Tetragonal AgLaW2Se8 from first principles

This crystal was modelled from LiLaW2O8 (I-4) by replacing O by Se, then replacing Li by Ag.

We optimised the atoms and lattice with plane-wave PBEsol in GPAW, keeping the symmetry. We then ran the hybrid HSE06@PBE (GPAW) on the result. For comparison we relaxed it with the machine-learned potential PET-OMat-S.

Computing times, on virtual CPUs of a shared server
Method | k-points | One run
PBEsol (GPAW) | 6×6×6 | 5.2 min on 8 CPUs
HSE06@PBE (GPAW) | 3×3×3 | 5.2 min on 4 CPUs
PET-OMat-S | n/a | under 1 s on 1 CPU
One run is the wall time to compute the 12-atom cell from scratch, at fixed geometry with those k-points, plus any analysis of its bands, orbitals and charges, which differs between methods.

A machine-learned potential finds that this structure, once disturbed, distorts and gains at least 30 meV per atom. The HSE06@PBE k-mesh misses a band edge, which was reached by a step of 0.10 eV along the PBEsol bands. Spin-orbit coupling is left out of the properties listed below, though the crystal holds W.

The crystal is tetragonal (I-4). Its primitive cell in POSCAR format:
AgLaW2Se8
1.0
-3.14 3.14 7.8584
3.14 -3.14 7.8584
3.14 3.14 -7.8584
Ag Se La W
1 8 1 2
Direct
0.25 0.75 0.5
0.9766 0.044 0.3687
0.6753 0.6079 0.6313
0.8479 0.7326 0.4068
0.3258 0.4411 0.5932
0.2674 0.6742 0.1152
0.5589 0.1521 0.8848
0.3921 0.0234 0.0674
0.956 0.3247 0.9326
0 0 0
0.75 0.25 0.5
0.5 0.5 0

La has 8 Se at 3.01 to 3.20 Å; Ag has 8 Se at 2.85 to 3.11 Å; W has 4 Se at 2.32 to 2.34 Å.

Property | PBEsol | HSE06@PBE | PET-OMat-S
Band gap (eV) | 0.04 | 0.75 | n/a
Formation energy (eV/atom) | −0.366 | n/a | −0.440
Volume per atom (Å³) | 25.83 | n/a | 27.70

At 0 K, PET-OMat-S finds a vibration that is very soft or unstable.